Magnetic moments of DyCr2BP (Cmcm)

The starting structure is that of DyRu2CP (Cmcm), with Ru replaced by Cr, and C replaced by B.

VASP relaxed the atoms and the lattice in PBE, with PBE PAW potentials (B, P, Cr_pv, Dy_3), a 520 eV cutoff, Gaussian smearing of 0.1 eV and 8×8×4 k-points along the computed cell's own vectors. The spins are collinear and spin–orbit coupling is left out, so no moment has an orbital part. An atom's moment is the part within a sphere round it, so the atoms' moments needn't add up to the cell's.

Computing times, on virtual CPUs of a shared Intel Xeon server
Method | k-points | Work | Runs | Total CPU time
PBE (VASP) | 8×8×4 | 1 cell of 10 atoms, relaxed | 6 | 1.7 h
A total includes any relaxation, mostly from another method's geometry, and further runs for band edges, spin states, other properties or references, whose cells and meshes can differ.

The 4f electrons of Dy are frozen in the core, as in Dy³⁺, so no computed moment includes theirs. By Hund's rules the free ion has 10 μB, from spin and orbit together, and a crystal's field can lower that. The PBE formation energy is against the pure elements, each relaxed by the same method, and has no fitted corrections. In a test on known compounds, such values lay typically 0.05 eV per atom from measured enthalpies, and over 0.18 in one case of ten. It doesn't show whether the crystal is stable against other compounds.

The crystal is orthorhombic (Cmcm). Its 10-atom cell in POSCAR format:
DyCr2BP
1.0
1.8835 -5.2248 0
1.8835 5.2248 0
0 0 7.1158
B P Cr Dy
2 2 4 2
Direct
0 0 0.5
0 0 0
0.2559 0.7441 0.75
0.7441 0.2559 0.25
0.8157 0.1843 0.5642
0.1843 0.8157 0.4358
0.1843 0.8157 0.0642
0.8157 0.1843 0.9358
0.5355 0.4645 0.75
0.4645 0.5355 0.25

Spin moments in μB, without the 4f electrons of Dy, in the same order of atoms:
PBE: 0.00 0.00 0.00 0.00 0.00 0.00 0.00 0.00 0.00 0.00

Net spin moment of the 10-atom cell, without the 4f electrons of Dy: PBE gives 0.00 μB
Formation energy: PBE gives −0.507 eV/atom
Volume: PBE gives 14.01 Å³ per atom

In PBE the state given has no atom with a moment of 0.1 μB or more, and no gap or one of under 0.1 eV. Its spins started with sizes of 3 μB on Cr. The crystal was first relaxed from a start with parallel spins, and two other patterns of signs were then tried at that geometry. Both ended with much the same moments as the first. An order that wasn't tried may lie lower. The relaxation kept the symmetry of the atoms and their starting spins. Any distortions of under 0.02 Å were then averaged out.